Relaxed structures: WIr3

In WIr3, a fraction x of the Ir atoms was replaced by Rh. Every composition used one cell of 8 atoms with 6 of these sites, and the atoms and the lattice relaxed.

WIr3 (P63/mmc), relaxed in optB86b-vdW (VASP):
{"group": "P6_3/mmc", "cell": {"a": 5.529, "c": 4.412}, "sites": [["Ir", "6h", 0.1664, 0.3328, 0.75], ["W", "2c", "1/3", "2/3", 0.25]]}

WIr3 (P63/mmc), relaxed in BEEF-vdW (VASP):
{"group": "P6_3/mmc", "cell": {"a": 5.559, "c": 4.435}, "sites": [["Ir", "6h", 0.1665, 0.333, 0.75], ["W", "2c", "1/3", "2/3", 0.25]]}

WIr2Rh (Cmcm), relaxed in PBEsol (our DFT code):
{"group": "Cmcm", "cell": {"a": 5.481, "b": 9.463, "c": 4.364}, "sites": [["Ir", "8g", 0.2484, 0.0841, 0.75], ["Rh", "4c", 0, 0.1662, 0.25], ["W", "4c", 0, 0.3339, 0.75]]}

WIr2Rh (Cmcm), relaxed in BEEF-vdW (VASP):
{"group": "Cmcm", "cell": {"a": 5.555, "b": 9.59, "c": 4.421}, "sites": [["Ir", "8g", 0.2489, 0.0844, 0.75], ["Rh", "4c", 0, 0.1663, 0.25], ["W", "4c", 0, 0.3343, 0.75]]}

WIr2Rh (Cmcm), relaxed in HSE06 (our DFT code):
{"group": "Cmcm", "cell": {"a": 5.477, "b": 9.449, "c": 4.359}, "sites": [["Ir", "8g", 0.2482, 0.0843, 0.25], ["Rh", "4c", 0, 0.1659, 0.75], ["W", "4c", 0, 0.3344, 0.25]]}

WIrRh2 (Cmcm), relaxed in PBEsol (our DFT code):
{"group": "Cmcm", "cell": {"a": 5.447, "b": 9.464, "c": 4.347}, "sites": [["Ir", "4c", 0, 0.1665, 0.75], ["Rh", "8g", 0.2495, 0.4179, 0.75], ["W", "4c", 0, 0.3321, 0.25]]}

WIrRh2 (Cmcm), relaxed in optB86b-vdW (VASP):
{"group": "Cmcm", "cell": {"a": 5.48, "b": 9.524, "c": 4.373}, "sites": [["Ir", "4c", 0, 0.1667, 0.75], ["Rh", "8g", 0.2493, 0.4181, 0.75], ["W", "4c", 0, 0.3322, 0.25]]}

WIrRh2 (Cmcm), relaxed in BEEF-vdW (VASP):
{"group": "Cmcm", "cell": {"a": 5.524, "b": 9.605, "c": 4.407}, "sites": [["Ir", "4c", 0, 0.1672, 0.75], ["Rh", "8g", 0.2491, 0.4179, 0.75], ["W", "4c", 0, 0.3315, 0.25]]}

WIrRh2 (Cmcm), relaxed in HSE06 (our DFT code):
{"group": "Cmcm", "cell": {"a": 5.444, "b": 9.461, "c": 4.336}, "sites": [["Ir", "4c", 0, 0.1665, 0.75], ["Rh", "8g", 0.2494, 0.4181, 0.75], ["W", "4c", 0, 0.3313, 0.25]]}

W2IrRh5 (Amm2), relaxed in BEEF-vdW (VASP):
{"group": "Amm2", "cell": {"a": 4.399, "b": 5.524, "c": 9.588}, "sites": [["Ir", "2a", 0, 0, 0.8333], ["Rh", "2b", 0.5, 0, 0.1677], ["Rh", "4d", 0, 0.2492, 0.5827], ["Rh", "4e", 0.5, 0.2494, 0.4171], ["W", "2a", 0, 0, 0.3322], ["W", "2b", 0.5, 0, 0.6672]]}

WRh3 (P63/mmc), relaxed in optB86b-vdW (VASP):
{"group": "P6_3/mmc", "cell": {"a": 5.472, "c": 4.351}, "sites": [["Rh", "6h", 0.1667, 0.3334, 0.75], ["W", "2c", "1/3", "2/3", 0.25]]}
